Relaxed structures from a DFT study of I on Se's site in GeAsSe (Pnna)

They can include metastable forms and reference structures, such as a clean host or a free molecule. Learned potentials proposed many of the starting structures, and made any amorphous part.

A periodic cell (As16Ge16ISe15, charge +1), relaxed in r2SCAN+rVV10:
48
Lattice="10.1717 0 0 0 10.1885 0 0 0 11.9088" pbc="T T T"
Se 2.189 1.576 1.265
Se 7.249 1.609 1.286
Se 0.432 8.539 1.279
Se 5.538 8.554 1.298
As 4.745 4.171 1.539
As 9.773 4.193 1.482
As 3.03 5.934 1.465
As 8.001 5.91 1.475
Ge 6.35 0.024 2.777
Ge 8.97 7.744 2.772
Ge 1.291 10.183 2.765
Ge 3.612 2.505 2.934
Ge 8.682 2.543 2.942
Ge 4.082 7.619 2.939
Ge 1.36 4.965 2.995
Ge 6.366 5.071 3.161
As 4.666 0.841 4.39
As 9.783 0.871 4.364
As 2.937 9.267 4.371
As 8.012 9.327 4.383
Se 2.189 3.466 4.597
Se 7.328 3.514 4.644
Se 5.443 6.658 4.64
I 0.311 6.625 4.745
Se 4.711 3.519 7.264
Se 9.775 3.501 7.279
Se 2.908 6.722 7.266
Se 7.891 6.669 7.259
As 2.148 0.939 7.512
As 7.227 0.924 7.516
As 0.403 9.366 7.522
As 5.476 9.354 7.518
Ge 3.79 5.108 8.745
Ge 8.857 5.111 8.743
Ge 1.488 7.676 8.929
Ge 6.541 7.671 8.947
Ge 1.023 2.576 8.959
Ge 6.112 2.578 8.954
Ge 3.794 0.036 9.119
Ge 8.88 0.027 9.117
As 0.354 6.009 10.322
As 2.099 4.283 10.358
As 7.19 4.273 10.372
As 5.437 5.994 10.353
Se 4.689 1.631 10.611
Se 9.777 1.616 10.616
Se 2.901 8.617 10.599
Se 7.997 8.596 10.586

A periodic cell (As16Ge16ISe15, charge -1), relaxed in r2SCAN+rVV10:
48
Lattice="10.1717 0 0 0 10.1885 0 0 0 11.9088" pbc="T T T"
Se 2.216 1.546 1.372
Se 7.159 1.644 1.351
As 8.052 5.817 1.388
Se 0.805 8.303 1.389
Se 5.292 8.718 1.353
As 9.838 4.171 1.546
As 4.718 4.154 1.618
As 2.993 5.941 1.612
Ge 8.525 8.326 1.687
Ge 1.319 10.089 2.835
Ge 6.294 0.054 2.901
Ge 3.583 2.533 3.038
Ge 8.705 2.502 2.954
Ge 6.447 5.097 3.102
Ge 4.035 7.644 3.058
Ge 1.28 5.073 3.154
As 8.08 9.083 4.135
As 9.719 0.731 4.336
As 4.658 0.919 4.516
As 2.953 9.306 4.529
Se 7.363 3.535 4.638
Se 5.532 6.675 4.627
Se 2.161 3.5 4.677
I 0.244 6.683 4.835
Se 4.699 3.535 7.226
Se 9.804 3.506 7.317
Se 2.953 6.692 7.314
Se 7.954 6.675 7.304
As 7.236 0.878 7.431
As 5.486 9.298 7.417
As 2.11 0.908 7.512
As 0.391 9.31 7.511
Ge 3.823 5.078 8.787
Ge 8.886 5.104 8.798
Ge 6.154 2.575 8.858
Ge 6.529 7.657 8.934
Ge 3.842 0.019 9.033
Ge 1.03 2.551 8.994
Ge 1.523 7.672 8.953
Ge 8.87 0.024 9.084
As 2.129 4.246 10.406
As 7.211 4.206 10.386
As 0.402 5.999 10.363
As 5.483 5.952 10.379
Se 4.728 1.622 10.523
Se 9.755 1.598 10.627
Se 2.952 8.665 10.57
Se 7.887 8.694 10.599

A periodic cell (As16Ge16ISe15, atomic moments summing to 0.6 μB), relaxed in r2SCAN+rVV10:
48
Lattice="10.1717 0 0 0 10.1885 0 0 0 11.9088" pbc="T T T"
Se 2.225 1.553 1.343
Se 7.18 1.649 1.317
Se 0.666 8.409 1.269
Se 5.369 8.685 1.338
As 8.018 5.776 1.357
As 9.86 4.169 1.52
As 4.699 4.17 1.623
As 2.993 5.946 1.597
Ge 8.559 8.14 1.941
Ge 1.298 10.117 2.789
Ge 6.269 0.1 2.862
Ge 8.705 2.523 2.929
Ge 3.563 2.537 3.042
Ge 4.065 7.634 3.031
Ge 1.28 5.077 3.144
Ge 6.421 5.093 3.13
As 8.041 9.184 4.183
As 9.735 0.778 4.322
As 4.638 0.903 4.509
As 2.931 9.288 4.458
Se 7.365 3.527 4.63
Se 5.54 6.693 4.636
Se 2.127 3.493 4.668
I 0.225 6.693 4.801
Se 4.718 3.522 7.231
Se 9.811 3.498 7.301
Se 2.954 6.688 7.29
Se 7.932 6.69 7.313
As 2.133 0.91 7.522
As 7.253 0.868 7.482
As 0.403 9.322 7.527
As 5.494 9.302 7.479
Ge 3.825 5.08 8.77
Ge 8.891 5.101 8.77
Ge 6.148 2.565 8.882
Ge 1.53 7.658 8.937
Ge 1.038 2.557 8.985
Ge 6.536 7.653 8.979
Ge 3.836 0.026 9.075
Ge 8.897 0.016 9.124
As 0.395 5.999 10.345
As 7.222 4.207 10.362
As 2.127 4.259 10.385
As 5.477 5.941 10.385
Se 4.726 1.631 10.557
Se 9.778 1.608 10.638
Se 2.967 8.62 10.572
Se 7.951 8.648 10.626

A periodic cell (As16Ge16ISe15, charge +1), relaxed in r2SCAN+rVV10:
48
Lattice="10.1717 0 0 0 10.1885 0 0 0 11.9088" pbc="T T T"
Se 2.199 1.523 1.258
Se 7.261 1.562 1.258
Se 0.472 8.489 1.253
Se 5.511 8.549 1.252
As 8.038 5.862 1.427
As 4.743 4.129 1.506
As 9.808 4.143 1.467
As 3.037 5.903 1.456
Ge 8.988 7.707 2.725
Ge 1.306 10.133 2.763
Ge 6.34 10.183 2.751
Ge 3.626 2.463 2.919
Ge 8.704 2.487 2.911
Ge 4.103 7.588 2.915
Ge 1.381 4.927 2.991
Ge 6.387 5.028 3.102
As 8.027 9.297 4.331
As 4.7 0.835 4.397
As 9.802 0.832 4.357
As 2.978 9.247 4.352
Se 2.209 3.42 4.586
Se 7.347 3.483 4.597
Se 5.499 6.634 4.589
I 0.334 6.63 4.732
Se 4.731 3.498 7.238
Se 2.923 6.7 7.241
Se 7.907 6.652 7.242
Se 9.787 3.477 7.254
As 2.155 0.907 7.49
As 7.234 0.892 7.494
As 0.405 9.339 7.475
As 5.483 9.323 7.484
Ge 3.806 5.088 8.719
Ge 8.872 5.088 8.721
Ge 1.04 2.556 8.933
Ge 6.127 2.557 8.93
Ge 1.499 7.664 8.896
Ge 6.56 7.66 8.929
Ge 3.814 0.022 9.09
Ge 8.903 0.015 9.087
As 2.114 4.263 10.33
As 7.196 4.259 10.344
As 0.374 5.993 10.29
As 5.446 5.983 10.328
Se 4.702 1.615 10.589
Se 9.799 1.599 10.595
Se 2.915 8.602 10.564
Se 8.017 8.593 10.565

A periodic cell (As16Ge16ISe15, atomic moments summing to 0.6 μB), relaxed in r2SCAN+rVV10:
48
Lattice="10.1717 0 0 0 10.1885 0 0 0 11.9088" pbc="T T T"
Se 5.551 8.613 1.235
Se 2.182 1.509 1.26
Se 7.306 1.621 1.266
As 3.164 5.854 1.328
Se 0.457 8.452 1.34
As 9.855 4.167 1.432
As 4.817 4.077 1.487
As 8.061 5.882 1.457
Ge 6.349 0.059 2.744
Ge 4.119 7.58 2.826
Ge 8.983 7.68 2.849
Ge 1.315 10.126 2.788
Ge 3.568 2.521 2.921
Ge 8.768 2.545 2.905
Ge 1.371 5.19 2.929
Ge 6.408 5.021 3.096
As 2.999 9.207 4.335
As 7.983 9.345 4.344
As 4.656 0.85 4.359
As 9.796 0.851 4.354
Se 2.161 3.57 4.508
Se 5.481 6.638 4.549
Se 7.381 3.497 4.604
I 0.127 6.726 4.969
Se 9.761 3.547 7.304
Se 4.693 3.552 7.333
Se 2.919 6.741 7.282
Se 7.779 6.657 7.307
As 2.165 1.018 7.533
As 7.205 0.974 7.533
As 0.422 9.445 7.513
As 5.469 9.389 7.551
Ge 8.819 5.143 8.779
Ge 3.78 5.158 8.809
Ge 1.479 7.727 8.912
Ge 1.014 2.636 8.986
Ge 6.107 2.612 9.015
Ge 6.509 7.711 9.006
Ge 3.784 0.08 9.146
Ge 8.881 0.068 9.106
As 0.33 6.08 10.322
As 2.066 4.345 10.402
As 7.178 4.311 10.445
As 5.423 6.035 10.428
Se 9.761 1.654 10.621
Se 2.877 8.649 10.604
Se 8.038 8.624 10.587
Se 4.702 1.63 10.668

A periodic cell (As16Ge16ISe15, atomic moments summing to 0.6 μB), relaxed in r2SCAN+rVV10:
48
Lattice="10.1717 0 0 0 10.1885 0 0 0 11.9088" pbc="T T T"
Se 5.554 8.605 1.22
Se 2.185 1.482 1.272
Se 7.341 1.574 1.276
As 3.193 5.819 1.306
As 9.861 4.139 1.442
Se 0.46 8.425 1.358
As 4.841 4.038 1.486
As 8.081 5.87 1.471
Ge 6.362 0.028 2.752
Ge 4.134 7.554 2.807
Ge 1.312 10.104 2.801
Ge 3.59 2.484 2.924
Ge 8.784 2.515 2.925
Ge 1.407 5.162 2.908
Ge 8.995 7.658 2.874
Ge 6.423 4.997 3.09
As 3.011 9.183 4.321
As 4.676 0.826 4.372
As 9.815 0.83 4.385
As 7.998 9.329 4.356
Se 2.199 3.555 4.506
Se 5.497 6.622 4.536
Se 7.37 3.463 4.604
I 0.155 6.711 4.987
Se 4.708 3.533 7.313
Se 9.747 3.511 7.295
Se 2.925 6.725 7.273
Se 7.785 6.654 7.314
As 7.202 0.931 7.548
As 2.143 0.968 7.518
As 0.399 9.396 7.473
As 5.463 9.351 7.541
Ge 3.786 5.135 8.79
Ge 8.818 5.116 8.771
Ge 1.478 7.71 8.896
Ge 1.013 2.606 8.967
Ge 6.105 2.592 9.008
Ge 6.517 7.698 9.018
Ge 8.902 0.042 9.102
Ge 3.784 0.063 9.127
As 0.339 6.054 10.306
As 2.069 4.315 10.378
As 7.172 4.295 10.433
As 5.416 6.015 10.42
Se 9.785 1.624 10.62
Se 2.871 8.642 10.589
Se 8.049 8.617 10.597
Se 4.678 1.628 10.652

A periodic cell (As32Ge32ISe31, charge -1), relaxed in r2SCAN+rVV10:
96
Lattice="10.1717 10.1885 0 10.1717 -10.1885 0 10.1717 0 -11.9088" pbc="T T T"
Se 25.811 -1.605 -10.575
Se 15.464 -1.474 -10.583
Se 22.57 1.549 -10.589
Se 12.391 1.565 -10.577
Se 17.333 1.636 -10.572
Se 27.629 1.587 -10.611
Se 20.717 8.593 -10.59
As 18.188 -4.319 -10.526
Se 21.13 -1.887 -10.549
As 14.86 -5.955 -10.353
As 19.983 -5.968 -10.377
As 13.106 -4.231 -10.354
As 19.964 4.186 -10.359
As 18.217 5.933 -10.356
As 23.334 -4.215 -10.312
As 14.892 4.185 -10.3
Ge 18.686 -1.84 -10.248
Ge 21.675 -0.096 -9.127
Ge 11.445 -0.002 -9.09
Ge 26.724 0.009 -9.113
Ge 18.866 -7.623 -8.954
Ge 16.461 0.043 -9.03
Ge 18.858 2.493 -8.958
Ge 14.163 -2.538 -8.906
Ge 24.425 -2.547 -8.873
Ge 13.756 2.541 -8.886
Ge 23.948 2.554 -8.937
Ge 19.299 7.627 -8.935
Ge 21.616 -5.085 -8.773
Ge 16.587 -5.035 -8.824
Ge 21.618 5.073 -8.752
Ge 16.569 5.059 -8.727
As 18.266 -1.087 -7.811
As 19.907 0.728 -7.614
As 8.044 -0.87 -7.508
As 23.36 -0.838 -7.456
As 9.77 0.893 -7.512
As 25.084 0.915 -7.504
As 13.072 -0.876 -7.445
As 14.807 0.888 -7.42
Se 17.451 -6.645 -7.31
Se 10.534 -3.517 -7.265
Se 15.643 -3.479 -7.301
Se 12.311 3.501 -7.266
Se 22.528 3.49 -7.263
Se 17.512 3.481 -7.247
Se 15.687 6.674 -7.236
I 20.615 -3.476 -7.065
Se 13.059 -3.509 -4.65
Se 14.864 3.506 -4.678
Se 14.877 -6.67 -4.649
Se 7.998 -3.507 -4.648
Se 18.109 -3.509 -4.617
Se 9.767 3.488 -4.621
Se 19.994 3.505 -4.638
Se 13.154 6.716 -4.59
As 17.419 0.86 -4.459
As 5.463 -0.865 -4.424
As 10.571 -0.863 -4.415
As 15.668 -0.877 -4.445
As 20.739 -0.873 -4.389
As 7.201 0.897 -4.44
As 12.297 0.901 -4.427
As 22.475 0.882 -4.405
Ge 8.9 -5.09 -3.151
Ge 13.969 -5.085 -3.152
Ge 8.877 5.099 -3.138
Ge 14.009 5.082 -3.131
Ge 11.22 -7.633 -2.961
Ge 6.562 -2.55 -3.003
Ge 11.674 -2.52 -2.979
Ge 16.717 -2.529 -2.958
Ge 6.124 2.566 -2.989
Ge 11.208 2.555 -2.965
Ge 16.327 2.562 -3.047
Ge 11.681 7.648 -2.969
Ge 14.004 0.032 -2.861
Ge 3.808 0.008 -2.806
Ge 8.879 0.021 -2.838
Ge 19.059 0.014 -2.803
As 10.567 -4.192 -1.556
As 17.413 4.196 -1.555
As 10.564 5.978 -1.557
As 12.306 -5.947 -1.533
As 15.625 -4.208 -1.537
As 7.202 4.234 -1.532
As 12.306 4.23 -1.539
As 15.682 5.951 -1.543
Se 13.123 -1.55 -1.359
Se 14.917 1.613 -1.366
Se 9.792 -8.581 -1.304
Se 18.137 -1.561 -1.307
Se 2.879 -1.547 -1.293
Se 7.912 -1.514 -1.328
Se 4.705 1.615 -1.326
Se 9.794 1.585 -1.312

A periodic cell (As32Ge32ISe31, atomic moments summing to 0.6 μB), relaxed in r2SCAN+rVV10:
96
Lattice="10.1717 10.1885 0 10.1717 -10.1885 0 10.1717 0 -11.9088" pbc="T T T"
Se 20.975 -1.755 -10.642
Se 25.806 -1.609 -10.575
Se 15.512 -1.49 -10.579
Se 12.369 1.57 -10.572
Se 17.352 1.648 -10.58
Se 22.562 1.569 -10.598
Se 27.614 1.585 -10.605
Se 20.706 8.588 -10.582
As 18.153 -4.373 -10.54
As 19.991 -6.001 -10.38
As 19.952 4.221 -10.362
As 18.197 5.96 -10.354
As 14.838 -5.96 -10.345
As 13.098 -4.215 -10.348
As 23.319 -4.21 -10.323
As 14.867 4.199 -10.303
Ge 18.719 -2.042 -9.93
Ge 11.433 -0.007 -9.087
Ge 21.647 -0.049 -9.137
Ge 26.71 0.005 -9.106
Ge 16.437 0.086 -9.051
Ge 18.848 2.541 -8.955
Ge 18.857 -7.64 -8.947
Ge 14.178 -2.538 -8.905
Ge 24.41 -2.542 -8.882
Ge 13.733 2.551 -8.884
Ge 23.927 2.556 -8.92
Ge 19.283 7.638 -8.921
Ge 16.545 -5.06 -8.794
Ge 21.615 -5.093 -8.777
Ge 16.548 5.085 -8.726
Ge 21.604 5.093 -8.741
As 18.227 -0.97 -7.718
As 19.921 0.8 -7.594
As 8.031 -0.862 -7.497
As 13.074 -0.883 -7.453
As 23.322 -0.837 -7.481
As 9.769 0.891 -7.498
As 25.061 0.905 -7.501
As 14.794 0.899 -7.423
Se 17.464 -6.637 -7.296
Se 15.656 -3.469 -7.285
Se 12.302 3.515 -7.256
Se 22.509 3.501 -7.254
Se 10.512 -3.512 -7.247
Se 17.482 3.5 -7.249
Se 15.653 6.683 -7.23
I 20.618 -3.432 -7.12
Se 13.05 -3.536 -4.659
Se 14.86 3.511 -4.669
Se 14.891 -6.688 -4.643
Se 7.981 -3.507 -4.631
Se 18.102 -3.52 -4.612
Se 9.768 3.484 -4.614
Se 19.989 3.505 -4.647
Se 13.148 6.723 -4.573
As 5.462 -0.881 -4.381
As 10.553 -0.879 -4.391
As 15.65 -0.885 -4.421
As 20.729 -0.878 -4.376
As 17.407 0.847 -4.439
As 7.208 0.872 -4.395
As 12.285 0.881 -4.405
As 22.472 0.87 -4.392
Ge 8.897 -5.1 -3.152
Ge 13.975 -5.099 -3.155
Ge 8.88 5.096 -3.132
Ge 14 5.084 -3.122
Ge 11.212 -7.637 -2.967
Ge 6.557 -2.565 -2.968
Ge 11.676 -2.546 -2.982
Ge 11.202 2.547 -2.955
Ge 6.124 2.554 -2.967
Ge 16.31 2.551 -3.039
Ge 16.718 -2.536 -2.948
Ge 11.674 7.652 -2.95
Ge 3.798 0.006 -2.781
Ge 8.884 0.009 -2.793
Ge 13.987 0.015 -2.832
Ge 19.055 0.009 -2.789
As 10.561 -4.205 -1.554
As 17.405 4.184 -1.561
As 12.303 -5.956 -1.543
As 15.623 -4.214 -1.532
As 7.205 4.232 -1.528
As 12.301 4.225 -1.534
As 15.673 5.939 -1.523
As 10.562 5.977 -1.543
Se 14.906 1.608 -1.355
Se 9.785 -8.575 -1.304
Se 2.872 -1.553 -1.271
Se 7.954 -1.574 -1.306
Se 13.127 -1.599 -1.347
Se 18.129 -1.564 -1.293
Se 4.692 1.62 -1.305
Se 9.791 1.59 -1.288

A periodic cell (As32Ge32ISe31, charge +1), relaxed in r2SCAN+rVV10:
96
Lattice="10.1717 10.1885 0 10.1717 -10.1885 0 10.1717 0 -11.9088" pbc="T T T"
Se 20.787 -1.658 -10.613
Se 15.658 -1.618 -10.61
Se 25.812 -1.629 -10.62
Se 12.373 1.57 -10.62
Se 17.451 1.587 -10.61
Se 22.539 1.562 -10.623
Se 27.606 1.559 -10.631
Se 20.727 8.57 -10.619
As 14.866 -5.993 -10.38
As 19.938 -6.029 -10.428
As 18.178 -4.281 -10.434
As 13.131 -4.237 -10.378
As 23.36 -4.249 -10.422
As 14.924 4.18 -10.371
As 19.974 4.212 -10.369
As 18.224 5.953 -10.377
Ge 19.15 -2.456 -9.128
Ge 11.459 -0.024 -9.132
Ge 16.522 0.009 -9.129
Ge 21.643 -0.01 -9.119
Ge 26.716 -0.031 -9.133
Ge 18.844 -7.682 -8.968
Ge 13.807 2.503 -8.964
Ge 23.942 2.528 -8.952
Ge 21.702 -5.251 -8.91
Ge 14.226 -2.565 -8.95
Ge 24.413 -2.571 -8.94
Ge 18.867 2.548 -8.949
Ge 19.316 7.624 -8.945
Ge 16.521 -5.114 -8.774
Ge 16.568 5.084 -8.757
Ge 21.636 5.088 -8.761
As 8.043 -0.889 -7.52
As 13.126 -0.895 -7.519
As 18.204 -0.855 -7.528
As 23.322 -0.877 -7.518
As 9.787 0.859 -7.534
As 14.871 0.853 -7.508
As 19.967 0.872 -7.531
As 25.058 0.866 -7.527
Se 17.472 -6.682 -7.295
Se 10.558 -3.506 -7.274
Se 15.652 -3.503 -7.284
Se 12.377 3.457 -7.302
Se 17.468 3.492 -7.269
Se 22.54 3.485 -7.283
Se 15.635 6.663 -7.266
I 20.673 -3.561 -7.155
Se 14.887 -6.689 -4.65
Se 7.975 -3.505 -4.653
Se 13.071 -3.504 -4.653
Se 14.889 3.513 -4.655
Se 19.966 3.496 -4.656
Se 18.092 -3.525 -4.625
Se 9.783 3.499 -4.639
Se 13.099 6.717 -4.617
As 5.476 -0.869 -4.399
As 10.558 -0.868 -4.411
As 15.635 -0.876 -4.394
As 20.736 -0.869 -4.385
As 7.22 0.881 -4.407
As 12.301 0.884 -4.415
As 17.386 0.866 -4.408
As 22.481 0.877 -4.407
Ge 8.886 -5.096 -3.171
Ge 13.974 -5.096 -3.164
Ge 13.978 5.091 -3.15
Ge 8.876 5.093 -3.146
Ge 11.208 -7.634 -2.987
Ge 6.573 -2.545 -2.983
Ge 11.658 -2.543 -2.995
Ge 16.72 -2.535 -2.951
Ge 6.127 2.556 -2.977
Ge 11.21 2.555 -2.978
Ge 16.296 2.553 -2.987
Ge 11.665 7.656 -2.956
Ge 3.81 0.013 -2.796
Ge 8.893 0.011 -2.805
Ge 13.966 0.017 -2.802
Ge 19.057 0.009 -2.795
As 12.299 -5.957 -1.56
As 10.553 -4.213 -1.577
As 17.391 4.229 -1.559
As 10.552 5.977 -1.557
As 15.646 5.974 -1.558
As 15.627 -4.221 -1.547
As 7.21 4.229 -1.536
As 12.299 4.232 -1.549
Se 9.798 -8.584 -1.314
Se 2.899 -1.567 -1.299
Se 7.986 -1.584 -1.323
Se 13.06 -1.582 -1.323
Se 18.155 -1.584 -1.308
Se 4.708 1.613 -1.311
Se 9.796 1.604 -1.312
Se 14.878 1.611 -1.318

A periodic cell (As16Ge16ISe15, atomic moments summing to 0.6 μB), relaxed in r2SCAN+rVV10:
48
Lattice="10.1717 0 0 0 10.1885 0 0 0 11.9088" pbc="T T T"
Se 2.188 1.488 1.282
Se 7.287 1.594 1.276
Se 0.459 8.439 1.332
Se 5.528 8.591 1.254
As 9.848 4.132 1.43
As 3.154 5.836 1.361
As 8.055 5.854 1.44
As 4.808 4.06 1.512
Ge 6.336 0.034 2.76
Ge 8.977 7.659 2.827
Ge 1.313 10.099 2.797
Ge 3.565 2.503 2.949
Ge 8.76 2.513 2.906
Ge 1.353 5.152 2.937
Ge 4.114 7.557 2.861
Ge 6.416 5.003 3.1
As 7.977 9.308 4.346
As 4.652 0.828 4.383
As 9.785 0.818 4.356
As 2.99 9.187 4.359
Se 2.147 3.549 4.529
Se 7.397 3.483 4.612
Se 5.504 6.62 4.565
I 0.119 6.71 4.957
Se 4.707 3.512 7.318
Se 9.781 3.512 7.314
Se 7.829 6.638 7.338
Se 2.919 6.695 7.294
As 7.215 0.914 7.541
As 2.159 0.952 7.548
As 0.417 9.381 7.544
As 5.476 9.335 7.553
Ge 3.792 5.105 8.805
Ge 8.843 5.096 8.801
Ge 1.492 7.673 8.94
Ge 1.023 2.583 8.996
Ge 6.113 2.566 9.002
Ge 6.521 7.669 9.022
Ge 3.797 0.028 9.149
Ge 8.881 0.019 9.133
As 2.093 4.282 10.411
As 7.186 4.257 10.444
As 0.356 6.017 10.35
As 5.433 5.981 10.424
Se 9.761 1.618 10.634
Se 2.9 8.605 10.618
Se 8.02 8.596 10.623
Se 4.7 1.6 10.658

A periodic cell (As16Ge16ISe15, charge +1), relaxed in HSE06:
48
Lattice="10.1717 0 0 0 10.1885 0 0 0 11.9088" pbc="T T T"
Se 2.171 1.584 1.286
Se 7.229 1.606 1.304
Se 0.449 8.521 1.291
Se 5.543 8.543 1.301
As 9.772 4.174 1.503
As 3.04 5.913 1.488
As 8.018 5.889 1.493
As 4.746 4.157 1.551
Ge 6.343 0.009 2.777
Ge 8.981 7.734 2.765
Ge 1.288 10.176 2.767
Ge 3.606 2.493 2.941
Ge 8.669 2.525 2.946
Ge 4.096 7.612 2.934
Ge 1.364 4.95 3.004
Ge 6.368 5.066 3.156
As 2.956 9.275 4.342
As 4.676 0.84 4.388
As 9.783 0.861 4.358
As 8.024 9.323 4.358
Se 2.183 3.447 4.593
Se 7.316 3.503 4.628
Se 5.466 6.667 4.62
I 0.318 6.634 4.713
Se 4.697 3.517 7.284
Se 9.761 3.503 7.291
Se 2.919 6.738 7.283
Se 7.908 6.685 7.269
As 2.136 0.937 7.534
As 7.217 0.924 7.539
As 0.401 9.374 7.527
As 5.474 9.364 7.53
Ge 3.784 5.114 8.748
Ge 8.854 5.119 8.744
Ge 1.494 7.69 8.926
Ge 6.552 7.681 8.94
Ge 1.009 2.583 8.96
Ge 6.099 2.585 8.959
Ge 3.796 0.046 9.121
Ge 8.885 0.037 9.116
As 2.084 4.296 10.341
As 0.354 6.022 10.305
As 5.437 6.006 10.334
As 7.177 4.289 10.355
Se 4.677 1.646 10.606
Se 9.767 1.632 10.608
Se 2.913 8.617 10.582
Se 8.011 8.598 10.568

A periodic cell (As16Ge16ISe15, net moment 1 μB), relaxed in HSE06:
48
Lattice="10.1717 0 0 0 10.1885 0 0 0 11.9088" pbc="T T T"
Se 7.176 1.643 1.338
Se 0.671 8.395 1.284
Se 5.393 8.669 1.347
Se 2.216 1.557 1.358
As 8.018 5.765 1.371
As 9.849 4.161 1.529
As 4.69 4.17 1.643
As 2.994 5.938 1.611
Ge 8.572 8.116 1.954
Ge 1.308 10.105 2.783
Ge 6.286 0.076 2.863
Ge 8.692 2.524 2.936
Ge 3.551 2.533 3.048
Ge 4.071 7.635 3.022
Ge 1.277 5.065 3.144
Ge 6.42 5.088 3.132
As 8.07 9.172 4.166
As 9.739 0.772 4.294
As 2.938 9.285 4.447
As 4.636 0.885 4.483
Se 7.361 3.529 4.626
Se 5.55 6.701 4.616
Se 2.12 3.492 4.668
I 0.226 6.718 4.76
Se 4.694 3.514 7.252
Se 9.79 3.495 7.313
Se 2.963 6.701 7.298
Se 7.956 6.7 7.311
As 2.129 0.919 7.536
As 7.247 0.88 7.507
As 0.41 9.338 7.549
As 5.501 9.322 7.504
Ge 3.819 5.089 8.77
Ge 8.886 5.107 8.77
Ge 6.128 2.571 8.891
Ge 1.541 7.663 8.933
Ge 1.024 2.565 8.985
Ge 6.554 7.655 8.966
Ge 3.827 0.028 9.08
Ge 8.892 0.022 9.129
As 7.21 4.221 10.35
As 0.394 6.006 10.328
As 2.116 4.271 10.369
As 5.48 5.952 10.365
Se 4.71 1.634 10.551
Se 9.768 1.62 10.626
Se 2.977 8.608 10.563
Se 7.969 8.628 10.608

A periodic cell (As16Ge16ISe15, charge -1), relaxed in HSE06:
48
Lattice="10.1717 0 0 0 10.1885 0 0 0 11.9088" pbc="T T T"
Se 2.22 1.543 1.391
Se 7.163 1.621 1.377
As 8.049 5.819 1.398
Se 0.811 8.265 1.432
Se 5.315 8.708 1.369
As 4.711 4.154 1.648
As 9.823 4.176 1.558
As 3.002 5.929 1.629
Ge 8.524 8.33 1.674
Ge 1.329 10.075 2.826
Ge 6.316 0.029 2.915
Ge 8.701 2.501 2.955
Ge 3.576 2.526 3.054
Ge 6.453 5.098 3.107
Ge 4.039 7.643 3.051
Ge 1.277 5.069 3.153
As 8.114 9.064 4.115
As 9.72 0.72 4.3
As 4.661 0.897 4.502
As 2.96 9.304 4.512
Se 7.365 3.535 4.627
Se 5.545 6.688 4.607
Se 2.153 3.503 4.673
I 0.246 6.695 4.815
Se 4.675 3.526 7.245
Se 9.79 3.499 7.326
Se 2.964 6.706 7.322
Se 7.968 6.677 7.295
As 5.485 9.326 7.441
As 2.112 0.916 7.527
As 7.229 0.893 7.455
As 0.403 9.327 7.528
Ge 3.813 5.085 8.787
Ge 8.88 5.107 8.789
Ge 6.133 2.582 8.868
Ge 1.533 7.676 8.948
Ge 6.537 7.658 8.91
Ge 3.832 0.023 9.047
Ge 1.02 2.559 8.994
Ge 8.868 0.029 9.081
As 0.397 6.006 10.341
As 7.199 4.222 10.37
As 2.113 4.261 10.391
As 5.483 5.967 10.356
Se 4.713 1.63 10.52
Se 9.743 1.608 10.609
Se 2.953 8.656 10.568
Se 7.893 8.679 10.57

A periodic cell (As16Ge16ISe15, charge +1), relaxed in DD-RSH-CAM:
48
Lattice="10.1717 0 0 0 10.1885 0 0 0 11.9088" pbc="T T T"
Se 2.169 1.584 1.285
Se 7.227 1.607 1.304
Se 0.45 8.52 1.29
Se 5.544 8.543 1.3
As 4.747 4.154 1.546
As 9.773 4.171 1.496
As 3.04 5.914 1.481
As 8.019 5.889 1.485
Ge 6.343 0.009 2.778
Ge 8.982 7.734 2.765
Ge 1.288 10.176 2.767
Ge 3.604 2.493 2.942
Ge 8.668 2.525 2.947
Ge 4.098 7.611 2.933
Ge 1.364 4.95 3.002
Ge 6.369 5.065 3.156
As 2.956 9.274 4.348
As 4.677 0.842 4.396
As 9.784 0.862 4.365
As 8.024 9.321 4.365
Se 2.183 3.449 4.596
Se 7.317 3.505 4.63
Se 5.467 6.667 4.622
I 0.318 6.633 4.717
Se 4.696 3.517 7.282
Se 9.761 3.504 7.289
Se 2.918 6.737 7.281
Se 7.908 6.683 7.266
As 2.137 0.939 7.527
As 7.218 0.925 7.532
As 0.4 9.373 7.519
As 5.474 9.364 7.522
Ge 3.783 5.114 8.748
Ge 8.853 5.119 8.744
Ge 1.496 7.691 8.926
Ge 6.554 7.681 8.939
Ge 1.007 2.584 8.96
Ge 6.098 2.585 8.959
Ge 3.796 0.047 9.12
Ge 8.885 0.038 9.116
As 2.084 4.296 10.348
As 0.353 6.024 10.311
As 5.436 6.009 10.339
As 7.177 4.288 10.362
Se 4.675 1.646 10.607
Se 9.766 1.633 10.61
Se 2.915 8.617 10.583
Se 8.012 8.598 10.568

A periodic cell (As16Ge16ISe15, net moment 1 μB), relaxed in DD-RSH-CAM:
48
Lattice="10.1717 0 0 0 10.1885 0 0 0 11.9088" pbc="T T T"
Se 7.174 1.643 1.337
Se 0.674 8.393 1.282
Se 5.396 8.668 1.347
Se 2.214 1.556 1.357
As 8.019 5.767 1.365
As 9.85 4.16 1.523
As 4.691 4.167 1.637
As 2.994 5.939 1.603
Ge 8.574 8.119 1.953
Ge 1.308 10.103 2.784
Ge 6.287 0.076 2.864
Ge 8.691 2.523 2.936
Ge 3.548 2.533 3.049
Ge 4.072 7.633 3.021
Ge 1.278 5.067 3.143
Ge 6.421 5.088 3.132
As 8.07 9.168 4.174
As 9.74 0.771 4.302
As 4.637 0.887 4.491
As 2.939 9.284 4.453
Se 7.363 3.531 4.628
Se 5.55 6.7 4.618
Se 2.118 3.494 4.67
I 0.226 6.719 4.766
Se 4.691 3.515 7.249
Se 9.789 3.496 7.311
Se 2.964 6.7 7.296
Se 7.954 6.697 7.309
As 2.129 0.92 7.53
As 7.247 0.881 7.5
As 0.41 9.337 7.542
As 5.5 9.321 7.496
Ge 3.819 5.089 8.77
Ge 8.885 5.107 8.77
Ge 6.126 2.572 8.891
Ge 1.543 7.663 8.933
Ge 1.022 2.566 8.986
Ge 6.554 7.656 8.965
Ge 3.828 0.028 9.079
Ge 8.892 0.023 9.128
As 0.392 6.009 10.333
As 7.21 4.219 10.357
As 2.115 4.271 10.376
As 5.479 5.953 10.371
Se 4.71 1.635 10.553
Se 9.767 1.62 10.628
Se 2.979 8.609 10.564
Se 7.97 8.629 10.609
